Crystal record: CaAg3Zn2 (P6/mmm)

CaAg3Zn2 was modelled from CaAg3Ga2 (P6/mmm) by replacing Ga by Zn.

We optimised the atoms and lattice with plane-wave PBEsol, keeping the symmetry. For comparison we relaxed it with the machine-learned potential PET-OMat-S.

Computing times, on virtual CPUs of a shared AMD EPYC server
Method | k-points | One run
PBEsol | 8×8×9 | 23 s on 1 CPU
r2SCAN | 8×8×9 | 25 s on 1 CPU
HSE06 | 7×7×7 | 40 s on 6 CPUs
PET-OMat-S | n/a | under 1 s on 1 CPU
One run is the wall time to compute the 6-atom cell from scratch, at fixed geometry with those k-points, plus any analysis of its bands, orbitals and charges, which differs between methods.

The plasma energy is the unscreened one, from the bands' slopes on the Fermi surface, which was sampled on a fine grid of its own, and not on the k-mesh. It is not the plasmon's energy, which is shifted by transitions between bands. Among metals that have been measured, Drude fits to optical data mostly come within 10% of such values for simple and noble metals. They are up to about 40% lower for transition metals and their compounds, and lower still for strongly correlated ones. The mean over directions is a root mean square. The product ρλ of resistivity and mean free path follows from the Fermi surface alone, which was sampled on a fine grid of its own, and not on the k-mesh. It assumes one mean free path λ for all electrons, and gives neither ρ nor λ by itself. The smaller it is, the less resistivity a thin film's or wire's surfaces add. As a guide to real films it is rough: among metals that have been measured, fits to resistivity against thickness match it for some, and are larger for most, at times tenfold. The mean over directions is a harmonic one, and can be far from the value in any one direction: here the values in the basal plane and along c differ by a factor of up to 1.8.

data_CaAg3Zn2
_symmetry_space_group_name_H-M 'P6/mmm'
_symmetry_Int_Tables_number 191
_cell_length_a 5.584
_cell_length_b 5.584
_cell_length_c 4.206
_cell_angle_alpha 90
_cell_angle_beta 90
_cell_angle_gamma 120
loop_
_atom_site_label
_atom_site_fract_x
_atom_site_fract_y
_atom_site_fract_z
Ca1 0 0 0
Zn1 0.3333 0.6667 0
Ag1 0 0.5 0.5

Method | Formation energy (eV/atom) | Volume per atom (Å³) | Drude plasma energy (mean over directions), in eV | Resistivity times mean free path, ρλ (mean over directions), in 10⁻¹⁶ Ω m²
PBEsol | −0.214 | 18.93 | 6.62 | 11.5
PET-OMat-S | −0.221 | 20.20 | n/a | n/a

It has no band gap in PBEsol. It has none in HSE06 either.

At 0 K, PBEsol finds an imaginary vibration in a supercell of 72 atoms, which may only come from too few k-points.